Ag5ZnP (P4/mmm)

Ag5ZnP was built from Pd5ZnP (P4/mmm) by replacing Pd by Ag.

Structure relaxed by r2SCAN in our DFT code. Relaxed separately: the hybrid HSE06 (our DFT code) and PBEsol (our DFT code).

Computing times, on virtual CPUs of a shared Intel Xeon server
Method | k-points | One run
r2SCAN (our DFT code) | 10×10×6 | 86 s on 1 CPU
PBEsol (our DFT code) | 10×10×6 | 67 s on 1 CPU
r2SCAN+rVV10 (our DFT code) | 10×10×6 | 51 s on 1 CPU
MS-PBEl (VASP) | 10×10×6 | not given
HSE06 (our DFT code) | 8×8×5 | 73 s on 6 CPUs
One run is the wall time to compute the 7-atom cell from scratch, at fixed geometry with those k-points, plus any analysis of its bands, orbitals and charges, which differs between methods.

The formation energy's elemental references include orthorhombic P. HSE06 tends to make a metal's bands too wide and its moments too large, so a GGA is often nearer to measurement. The density of states is a broadened average over interpolated bands, and can be 20% or more from the value at the Fermi level itself.

Formation energy (eV/atom): r2SCAN gives 0.093, HSE06 gives 0.077, PBEsol gives 0.069
Volume per atom (Å³): r2SCAN gives 17.47, HSE06 gives 17.87, PBEsol gives 16.80
Bulk modulus (GPa): r2SCAN gives 92, HSE06 gives 81, PBEsol gives 105
Density of states at E_F (states/eV per atom): r2SCAN gives 0.34, HSE06 gives 0.25, PBEsol gives 0.37
Shear modulus (GPa): r2SCAN gives 26, HSE06 gives 24
Debye temperature from elasticity (K): r2SCAN gives 223, HSE06 gives 217

It has no band gap in r2SCAN. It has none in HSE06 either.

At 0 K, PBEsol finds no imaginary vibration at the zone centre. In r2SCAN it is unstable against its elements.

The crystal is tetragonal (P4/mmm). Its primitive cell in JSON:
{"lattice_angstrom": [[4.2425, 0.0, 0.0], [0.0, 4.2425, 0.0], [0.0, 0.0, 6.7938]], "species": ["P", "Zn", "Ag", "Ag", "Ag", "Ag", "Ag"], "fractional": [[0.0, 0.0, 0.5], [0.5, 0.5, 0.0], [0.0, 0.0, 0.0], [0.0, 0.5, 0.2768], [0.0, 0.5, 0.7232], [0.5, 0.0, 0.2768], [0.5, 0.0, 0.7232]]}